Relaxed structures: Ag2CuGe

In Ag2CuGe at 5 GPa, every Cu atom was replaced by Ni or Pd. Each began in the structure of Ag2CuGe, and the atoms and the lattice relaxed at 5 GPa within its symmetry.

Ag2CuGe (P3m1), at 5 GPa, relaxed in PBE (VASP):
{"group": "P3m1", "cell": {"a": 2.879, "c": 8.79}, "sites": [["Ag", "1a", 0, 0, 0.2458], ["Ag", "1b", "1/3", "2/3", 0.516], ["Cu", "1a", 0, 0, 0.7585], ["Ge", "1b", "1/3", "2/3", 0.9797]]}

Ag2CuGe (P3m1), at 5 GPa, relaxed in vdW-DF2 (SIESTA):
{"group": "P3m1", "cell": {"a": 2.958, "c": 9.208}, "sites": [["Ag", "1a", 0, 0, 0.2531], ["Ag", "1b", "1/3", "2/3", 0.5174], ["Cu", "1a", 0, 0, 0.7525], ["Ge", "1b", "1/3", "2/3", 0.977]]}

Ag2NiGe (P3m1), at 5 GPa, relaxed in PBE (VASP):
{"group": "P3m1", "cell": {"a": 2.9, "c": 8.416}, "sites": [["Ag", "1a", 0, 0, 0.2388], ["Ag", "1b", "1/3", "2/3", 0.5205], ["Ge", "1b", "1/3", "2/3", 0.969], ["Ni", "1a", 0, 0, 0.7718]]}

Ag2NiGe (P3m1), at 5 GPa, relaxed in vdW-DF2 (SIESTA):
{"group": "P3m1", "cell": {"a": 3.003, "c": 8.651}, "sites": [["Ag", "1a", 0, 0, 0.2449], ["Ag", "1b", "1/3", "2/3", 0.5226], ["Ge", "1b", "1/3", "2/3", 0.9629], ["Ni", "1a", 0, 0, 0.7696]]}

Ag2PdGe (P3m1), at 5 GPa, relaxed in PBE (VASP):
{"group": "P3m1", "cell": {"a": 2.953, "c": 8.722}, "sites": [["Ag", "1a", 0, 0, 0.241], ["Ag", "1b", "1/3", "2/3", 0.5068], ["Ge", "1b", "1/3", "2/3", 0.9831], ["Pd", "1a", 0, 0, 0.7691]]}

Ag2PdGe (P3m1), at 5 GPa, relaxed in vdW-DF2 (SIESTA):
{"group": "P3m1", "cell": {"a": 3.045, "c": 9.116}, "sites": [["Ag", "1a", 0, 0, 0.2488], ["Ag", "1b", "1/3", "2/3", 0.507], ["Ge", "1b", "1/3", "2/3", 0.9801], ["Pd", "1a", 0, 0, 0.764]]}
